Relaxed structures: LaYCd6

In LaYCd6, a fraction x of the Cd atoms was replaced by Mg. Every composition used one cell of 8 atoms with 6 of these sites, and the atoms and the lattice relaxed.

LaYCd6 (P4/mmm), relaxed in r2SCAN (our DFT code):
{"group": "P4/mmm", "cell": {"a": 5.105, "c": 7.32}, "sites": [["Cd", "1b", 0, 0, 0.5], ["Cd", "1c", 0.5, 0.5, 0], ["Cd", "4i", 0, 0.5, 0.2612], ["La", "1a", 0, 0, 0], ["Y", "1d", 0.5, 0.5, 0.5]]}

LaYCd6 (P4/mmm), relaxed in PBEsol (our DFT code):
{"group": "P4/mmm", "cell": {"a": 5.044, "c": 7.223}, "sites": [["Cd", "1b", 0, 0, 0.5], ["Cd", "1c", 0.5, 0.5, 0], ["Cd", "4i", 0, 0.5, 0.2607], ["La", "1a", 0, 0, 0], ["Y", "1d", 0.5, 0.5, 0.5]]}

LaYCd6 (P4/mmm), relaxed in GAM (VASP):
{"group": "P4/mmm", "cell": {"a": 5.238, "c": 7.454}, "sites": [["Cd", "1b", 0, 0, 0.5], ["Cd", "1c", 0.5, 0.5, 0], ["Cd", "4i", 0, 0.5, 0.2606], ["La", "1a", 0, 0, 0], ["Y", "1d", 0.5, 0.5, 0.5]]}

LaYCd6 (P4/mmm), relaxed in r2SCAN+D3(BJ) (our DFT code):
{"group": "P4/mmm", "cell": {"a": 5.068, "c": 7.255}, "sites": [["Cd", "1b", 0, 0, 0.5], ["Cd", "1c", 0.5, 0.5, 0], ["Cd", "4i", 0, 0.5, 0.261], ["La", "1a", 0, 0, 0], ["Y", "1d", 0.5, 0.5, 0.5]]}

LaYCd6 (P4/mmm), relaxed in HSE06 (our DFT code):
{"group": "P4/mmm", "cell": {"a": 5.136, "c": 7.333}, "sites": [["Cd", "1b", 0, 0, 0.5], ["Cd", "1c", 0.5, 0.5, 0], ["Cd", "4i", 0, 0.5, 0.2612], ["La", "1a", 0, 0, 0], ["Y", "1d", 0.5, 0.5, 0.5]]}

LaYCd6 (P4/mmm), relaxed in HSE12 (our DFT code):
{"group": "P4/mmm", "cell": {"a": 5.131, "c": 7.328}, "sites": [["Cd", "1b", 0, 0, 0.5], ["Cd", "1c", 0.5, 0.5, 0], ["Cd", "4i", 0, 0.5, 0.2613], ["La", "1a", 0, 0, 0], ["Y", "1d", 0.5, 0.5, 0.5]]}

LaYCd6 (P4/mmm), relaxed in vdW-DF2 (SIESTA):
{"group": "P4/mmm", "cell": {"a": 5.257, "c": 7.66}, "sites": [["Cd", "1b", 0, 0, 0.5], ["Cd", "1c", 0.5, 0.5, 0], ["Cd", "4i", 0, 0.5, 0.2635], ["La", "1a", 0, 0, 0], ["Y", "1d", 0.5, 0.5, 0.5]]}

LaYMg2Cd4 (P4/mmm), relaxed in PBEsol (our DFT code):
{"group": "P4/mmm", "cell": {"a": 5.091, "c": 7.252}, "sites": [["Cd", "4i", 0, 0.5, 0.2623], ["La", "1a", 0, 0, 0], ["Mg", "1b", 0, 0, 0.5], ["Mg", "1c", 0.5, 0.5, 0], ["Y", "1d", 0.5, 0.5, 0.5]]}

LaYMg2Cd4 (P4/mmm), relaxed in GAM (VASP):
{"group": "P4/mmm", "cell": {"a": 5.238, "c": 7.458}, "sites": [["Cd", "4i", 0, 0.5, 0.2614], ["La", "1a", 0, 0, 0], ["Mg", "1b", 0, 0, 0.5], ["Mg", "1c", 0.5, 0.5, 0], ["Y", "1d", 0.5, 0.5, 0.5]]}

LaYMg2Cd4 (P4/mmm), relaxed in r2SCAN+D3(BJ) (our DFT code):
{"group": "P4/mmm", "cell": {"a": 5.112, "c": 7.269}, "sites": [["Cd", "4i", 0, 0.5, 0.2624], ["La", "1a", 0, 0, 0], ["Mg", "1b", 0, 0, 0.5], ["Mg", "1c", 0.5, 0.5, 0], ["Y", "1d", 0.5, 0.5, 0.5]]}

LaYMg2Cd4 (P4/mmm), relaxed in HSE06 (our DFT code):
{"group": "P4/mmm", "cell": {"a": 5.164, "c": 7.363}, "sites": [["Cd", "4i", 0, 0.5, 0.2623], ["La", "1a", 0, 0, 0], ["Mg", "1b", 0, 0, 0.5], ["Mg", "1c", 0.5, 0.5, 0], ["Y", "1d", 0.5, 0.5, 0.5]]}

LaYMg4Cd2 (P4/mmm), relaxed in PBEsol (our DFT code):
{"group": "P4/mmm", "cell": {"a": 5.082, "c": 7.22}, "sites": [["Cd", "1b", 0, 0, 0.5], ["Cd", "1c", 0.5, 0.5, 0], ["La", "1a", 0, 0, 0], ["Mg", "4i", 0, 0.5, 0.2563], ["Y", "1d", 0.5, 0.5, 0.5]]}

LaYMg4Cd2 (P4/mmm), relaxed in GAM (VASP):
{"group": "P4/mmm", "cell": {"a": 5.205, "c": 7.373}, "sites": [["Cd", "1b", 0, 0, 0.5], ["Cd", "1c", 0.5, 0.5, 0], ["La", "1a", 0, 0, 0], ["Mg", "4i", 0, 0.5, 0.2589], ["Y", "1d", 0.5, 0.5, 0.5]]}

LaYMg4Cd2 (P4/mmm), relaxed in r2SCAN+D3(BJ) (our DFT code):
{"group": "P4/mmm", "cell": {"a": 5.089, "c": 7.23}, "sites": [["Cd", "1b", 0, 0, 0.5], ["Cd", "1c", 0.5, 0.5, 0], ["La", "1a", 0, 0, 0], ["Mg", "4i", 0, 0.5, 0.2561], ["Y", "1d", 0.5, 0.5, 0.5]]}

LaYMg4Cd2 (P4/mmm), relaxed in HSE06 (our DFT code):
{"group": "P4/mmm", "cell": {"a": 5.157, "c": 7.299}, "sites": [["Cd", "1b", 0, 0, 0.5], ["Cd", "1c", 0.5, 0.5, 0], ["La", "1a", 0, 0, 0], ["Mg", "4i", 0, 0.5, 0.2572], ["Y", "1d", 0.5, 0.5, 0.5]]}

LaYMg4Cd2 (P4/mmm), relaxed in HSE12 (our DFT code):
{"group": "P4/mmm", "cell": {"a": 5.154, "c": 7.295}, "sites": [["Cd", "1b", 0, 0, 0.5], ["Cd", "1c", 0.5, 0.5, 0], ["La", "1a", 0, 0, 0], ["Mg", "4i", 0, 0.5, 0.2572], ["Y", "1d", 0.5, 0.5, 0.5]]}

LaYMg4Cd2 (P4/mmm), relaxed in vdW-DF2 (SIESTA):
{"group": "P4/mmm", "cell": {"a": 5.231, "c": 7.416}, "sites": [["Cd", "1b", 0, 0, 0.5], ["Cd", "1c", 0.5, 0.5, 0], ["La", "1a", 0, 0, 0], ["Mg", "4i", 0, 0.5, 0.2597], ["Y", "1d", 0.5, 0.5, 0.5]]}

LaYMg5Cd (P4/mmm), relaxed in PBEsol (our DFT code):
{"group": "P4/mmm", "cell": {"a": 5.125, "c": 7.316}, "sites": [["Cd", "1b", 0, 0, 0.5], ["La", "1a", 0, 0, 0], ["Mg", "1c", 0.5, 0.5, 0], ["Mg", "4i", 0, 0.5, 0.2608], ["Y", "1d", 0.5, 0.5, 0.5]]}

LaYMg5Cd (P4/mmm), relaxed in GAM (VASP):
{"group": "P4/mmm", "cell": {"a": 5.214, "c": 7.389}, "sites": [["Cd", "1b", 0, 0, 0.5], ["La", "1a", 0, 0, 0], ["Mg", "1c", 0.5, 0.5, 0], ["Mg", "4i", 0, 0.5, 0.2585], ["Y", "1d", 0.5, 0.5, 0.5]]}

LaYMg5Cd (P4/mmm), relaxed in r2SCAN+D3(BJ) (our DFT code):
{"group": "P4/mmm", "cell": {"a": 5.13, "c": 7.323}, "sites": [["Cd", "1b", 0, 0, 0.5], ["La", "1a", 0, 0, 0], ["Mg", "1c", 0.5, 0.5, 0], ["Mg", "4i", 0, 0.5, 0.2601], ["Y", "1d", 0.5, 0.5, 0.5]]}

LaYMg5Cd (P4/mmm), relaxed in HSE06 (our DFT code):
{"group": "P4/mmm", "cell": {"a": 5.194, "c": 7.367}, "sites": [["Cd", "1b", 0, 0, 0.5], ["La", "1a", 0, 0, 0], ["Mg", "1c", 0.5, 0.5, 0], ["Mg", "4i", 0, 0.5, 0.2605], ["Y", "1d", 0.5, 0.5, 0.5]]}

LaYMg6 (P4/mmm), relaxed in PBEsol (our DFT code):
{"group": "P4/mmm", "cell": {"a": 5.189, "c": 7.362}, "sites": [["La", "1a", 0, 0, 0], ["Mg", "1b", 0, 0, 0.5], ["Mg", "1c", 0.5, 0.5, 0], ["Mg", "4i", 0, 0.5, 0.2573], ["Y", "1d", 0.5, 0.5, 0.5]]}

LaYMg6 (P4/mmm), relaxed in GAM (VASP):
{"group": "P4/mmm", "cell": {"a": 5.226, "c": 7.399}, "sites": [["La", "1a", 0, 0, 0], ["Mg", "1b", 0, 0, 0.5], ["Mg", "1c", 0.5, 0.5, 0], ["Mg", "4i", 0, 0.5, 0.259], ["Y", "1d", 0.5, 0.5, 0.5]]}

LaYMg6 (P4/mmm), relaxed in r2SCAN+D3(BJ) (our DFT code):
{"group": "P4/mmm", "cell": {"a": 5.192, "c": 7.365}, "sites": [["La", "1a", 0, 0, 0], ["Mg", "1b", 0, 0, 0.5], ["Mg", "1c", 0.5, 0.5, 0], ["Mg", "4i", 0, 0.5, 0.2573], ["Y", "1d", 0.5, 0.5, 0.5]]}

LaYMg6 (P4/mmm), relaxed in HSE06 (our DFT code):
{"group": "P4/mmm", "cell": {"a": 5.242, "c": 7.414}, "sites": [["La", "1a", 0, 0, 0], ["Mg", "1b", 0, 0, 0.5], ["Mg", "1c", 0.5, 0.5, 0], ["Mg", "4i", 0, 0.5, 0.2581], ["Y", "1d", 0.5, 0.5, 0.5]]}

LaYMg6 (P4/mmm), relaxed in HSE12 (our DFT code):
{"group": "P4/mmm", "cell": {"a": 5.241, "c": 7.41}, "sites": [["La", "1a", 0, 0, 0], ["Mg", "1b", 0, 0, 0.5], ["Mg", "1c", 0.5, 0.5, 0], ["Mg", "4i", 0, 0.5, 0.2582], ["Y", "1d", 0.5, 0.5, 0.5]]}
